Trigonal Ga5Al3N3Sb4As from first principles

This crystal was modelled from Ga5Al3P3As5 (P3m1; itself made from GaAs by substitution) by replacing P by N, then replacing 80% of the As by Sb in an ordered pattern.

How was it computed?
The geometry is from LDA (VASP, 520 eV cutoff) under symmetry constraints. Values from the machine-learned potential SevenNet-0 follow a separate relaxation.

Computing times, on virtual CPUs of a shared server
Method | k-points | One run
LDA (VASP) | 10×10×1 | 3.5 min on 2 CPUs
SevenNet-0 | n/a | under 1 s on 1 CPU
One run is the wall time to compute the 16-atom cell from scratch, at fixed geometry with those k-points, plus any analysis of its bands, orbitals and charges, which differs between methods.

A machine-learned potential finds that this structure, once disturbed, distorts and gains at least 144 meV per atom. The density of states is a broadened average over interpolated bands, and can be 20% or more from the value at the Fermi level itself.

What does the calculation predict?
Property | Method and value
Formation energy (eV/atom) | LDA gives −0.048, SevenNet-0 gives −0.055
Volume per atom (Å³) | LDA gives 20.12, SevenNet-0 gives 21.19
Density of states within 0.4 eV of E_F (states/eV per atom) | LDA gives 0.24

It has no band gap in LDA.

What is known of its stability?
At 0 K, SevenNet-0 finds it unstable, with imaginary vibration in a supercell of 64 atoms (down to 109i cm⁻¹).

Where are the atoms?
The crystal is trigonal (P3m1). Its primitive cell in POSCAR format:
Ga5Al3N3Sb4As
1.0
3.8033 0 0
-1.9016 3.2937 0
0 0 25.6928
Al N Ga Sb As
3 3 5 4 1
Direct
0.3333 0.6667 0.2582
0.6667 0.3333 0.6276
0.3333 0.6667 0.0179
0.3333 0.6667 0.0896
0.3333 0.6667 0.6139
0.6667 0.3333 0.6991
0.6667 0.3333 0.105
0.3333 0.6667 0.5387
0.6667 0.3333 0.3879
0.3333 0.6667 0.7116
0.6667 0.3333 0.8648
0.6667 0.3333 0.2088
0.6667 0.3333 0.4902
0.3333 0.6667 0.8165
0.6667 0.3333 0.9649
0.3333 0.6667 0.3534